Relaxed structures: TiRu

Shear strain was applied to TiRu between [001] and [110]. The strain is the decrease of the right angle between them, in hundredths of a radian. Only the atoms relaxed in the strained cells.

TiRu (Pm-3m), relaxed in vdW-DF2 (VASP):
{"group": "Pm-3m", "cell": {"a": 3.14}, "sites": [["Ru", "1b", 0.5, 0.5, 0.5], ["Ti", "1a", 0, 0, 0]]}

TiRu (Pm-3m), +2.25% shear strain between [001] and [110], relaxed in r2SCAN (our DFT code):
{"group": "C2/m", "cell": {"a": 4.337, "b": 4.337, "c": 3.067, "beta": 91.29}, "sites": [["Ru", "2d", 0, 0.5, 0.5], ["Ti", "2a", 0, 0, 0]]}

TiRu (Pm-3m), +2.25% shear strain between [001] and [110], relaxed in PBEsol (our DFT code):
{"group": "C2/m", "cell": {"a": 4.308, "b": 4.308, "c": 3.046, "beta": 91.29}, "sites": [["Ru", "2d", 0, 0.5, 0.5], ["Ti", "2a", 0, 0, 0]]}

TiRu (Pm-3m), +2.25% shear strain between [001] and [110], relaxed in vdW-DF2 (VASP):
{"group": "C2/m", "cell": {"a": 4.441, "b": 4.441, "c": 3.14, "beta": 91.29}, "sites": [["Ru", "2d", 0, 0.5, 0.5], ["Ti", "2a", 0, 0, 0]]}

TiRu (Pm-3m), +2.25% shear strain between [001] and [110], relaxed in LAK (VASP):
{"group": "C2/m", "cell": {"a": 4.397, "b": 4.397, "c": 3.109, "beta": 91.29}, "sites": [["Ru", "2d", 0, 0.5, 0.5], ["Ti", "2a", 0, 0, 0]]}

TiRu (Pm-3m), +2.25% shear strain between [001] and [110], relaxed in HSE06 (our DFT code):
{"group": "C2/m", "cell": {"a": 4.32, "b": 4.319, "c": 3.054, "beta": 91.29}, "sites": [["Ru", "2d", 0, 0.5, 0.5], ["Ti", "2a", 0, 0, 0]]}

TiRu (Pm-3m), +2.25% shear strain between [001] and [110], relaxed in LDA (SIESTA):
{"group": "C2/m", "cell": {"a": 4.281, "b": 4.281, "c": 3.027, "beta": 91.29}, "sites": [["Ru", "2d", 0, 0.5, 0.5], ["Ti", "2a", 0, 0, 0]]}

TiRu (Pm-3m), +4.5% shear strain between [001] and [110], relaxed in r2SCAN (our DFT code):
{"group": "C2/m", "cell": {"a": 4.338, "b": 4.337, "c": 3.067, "beta": 92.58}, "sites": [["Ru", "2d", 0, 0.5, 0.5], ["Ti", "2a", 0, 0, 0]]}

TiRu (Pm-3m), +4.5% shear strain between [001] and [110], relaxed in PBEsol (our DFT code):
{"group": "C2/m", "cell": {"a": 4.309, "b": 4.308, "c": 3.047, "beta": 92.58}, "sites": [["Ru", "2d", 0, 0.5, 0.5], ["Ti", "2a", 0, 0, 0]]}

TiRu (Pm-3m), +4.5% shear strain between [001] and [110], relaxed in LAK (VASP):
{"group": "C2/m", "cell": {"a": 4.398, "b": 4.397, "c": 3.11, "beta": 92.58}, "sites": [["Ru", "2d", 0, 0.5, 0.5], ["Ti", "2a", 0, 0, 0]]}

TiRu (Pm-3m), +4.5% shear strain between [001] and [110], relaxed in HSE06 (our DFT code):
{"group": "C2/m", "cell": {"a": 4.32, "b": 4.319, "c": 3.055, "beta": 92.58}, "sites": [["Ru", "2d", 0, 0.5, 0.5], ["Ti", "2a", 0, 0, 0]]}

TiRu (Pm-3m), +4.5% shear strain between [001] and [110], relaxed in LDA (SIESTA):
{"group": "C2/m", "cell": {"a": 4.282, "b": 4.281, "c": 3.028, "beta": 92.58}, "sites": [["Ru", "2d", 0, 0.5, 0.5], ["Ti", "2a", 0, 0, 0]]}

TiRu (Pm-3m), +6.75% shear strain between [001] and [110], relaxed in r2SCAN (our DFT code):
{"group": "C2/m", "cell": {"a": 4.339, "b": 4.337, "c": 3.068, "beta": 93.87}, "sites": [["Ru", "2d", 0, 0.5, 0.5], ["Ti", "2a", 0, 0, 0]]}

TiRu (Pm-3m), +6.75% shear strain between [001] and [110], relaxed in PBEsol (our DFT code):
{"group": "C2/m", "cell": {"a": 4.31, "b": 4.308, "c": 3.048, "beta": 93.87}, "sites": [["Ru", "2d", 0, 0.5, 0.5], ["Ti", "2a", 0, 0, 0]]}

TiRu (Pm-3m), +6.75% shear strain between [001] and [110], relaxed in optB86b-vdW (VASP):
{"group": "C2/m", "cell": {"a": 4.331, "b": 4.329, "c": 3.062, "beta": 93.87}, "sites": [["Ru", "2d", 0, 0.5, 0.5], ["Ti", "2a", 0, 0, 0]]}

TiRu (Pm-3m), +6.75% shear strain between [001] and [110], relaxed in vdW-DF2 (VASP):
{"group": "C2/m", "cell": {"a": 4.443, "b": 4.441, "c": 3.142, "beta": 93.87}, "sites": [["Ru", "2d", 0, 0.5, 0.5], ["Ti", "2a", 0, 0, 0]]}

TiRu (Pm-3m), +6.75% shear strain between [001] and [110], relaxed in LAK (VASP):
{"group": "C2/m", "cell": {"a": 4.399, "b": 4.397, "c": 3.111, "beta": 93.87}, "sites": [["Ru", "2d", 0, 0.5, 0.5], ["Ti", "2a", 0, 0, 0]]}

TiRu (Pm-3m), +6.75% shear strain between [001] and [110], relaxed in HSE06 (our DFT code):
{"group": "C2/m", "cell": {"a": 4.322, "b": 4.319, "c": 3.056, "beta": 93.87}, "sites": [["Ru", "2d", 0, 0.5, 0.5], ["Ti", "2a", 0, 0, 0]]}

TiRu (Pm-3m), +6.75% shear strain between [001] and [110], relaxed in LDA (SIESTA):
{"group": "C2/m", "cell": {"a": 4.283, "b": 4.281, "c": 3.029, "beta": 93.87}, "sites": [["Ru", "2d", 0, 0.5, 0.5], ["Ti", "2a", 0, 0, 0]]}
